Relaxed structures: TaMo3S8

The amount of Sb in TaMo3S8 was varied, by putting it in place of one S atom (site 1 of 4) in cells of 24 and 12 atoms. In each cell the atoms and the lattice relaxed.

Sb substituting for S (site 1 of 4) in TaMo3S8 (Imm2), 6.25% Sb, relaxed in PBE+D3(BJ) (VASP):
24
Lattice="-6.4071 -0.0012 0.0003 3.2033 0.0335 5.5583 1.6039 11.9895 2.8513" pbc="T T T"
S -3.204 1.552 1.804
S -0.002 1.567 1.796
Mo -3.201 6.058 1.896
Mo 0.002 6.052 1.917
Mo -3.212 11.992 3.747
Mo 0.01 11.989 3.75
Sb -3.202 4.047 3.792
S 0.003 4.531 3.779
S -3.201 7.552 3.761
S 0.001 7.612 3.752
S -1.615 1.582 4.609
S 1.612 1.58 4.61
S -1.603 10.425 4.646
Mo -1.581 6.081 4.713
Mo 1.586 6.083 4.713
S 1.605 10.431 4.655
S -1.606 7.628 6.548
S 1.61 7.629 6.549
Ta -1.599 11.962 6.522
Ta 1.601 11.998 6.525
S -1.6 4.541 6.558
S 1.605 4.541 6.558
S 0.007 10.419 7.491
S 3.198 10.423 7.488

Sb substituting for S (site 1 of 4) in TaMo3S8 (Imm2), 12.5% Sb, relaxed in PBE+D3(BJ) (VASP):
12
Lattice="-3.1785 0 0 0 0.0108 -5.5657 1.5893 -12.3091 -2.7596" pbc="T T T"
S -1.589 -10.792 -6.474
Mo -1.589 -5.975 -6.489
Sb -1.589 -8.129 -4.672
S -1.589 -4.469 -4.63
Mo -1.589 -0.047 -4.626
Mo 0 -5.98 -3.694
S 0 -1.615 -3.728
S 0 -10.79 -3.641
S 0 -7.541 -1.852
S 0 -4.446 -1.86
Ta 0 -0.065 -1.85
S -1.589 -1.639 -0.894
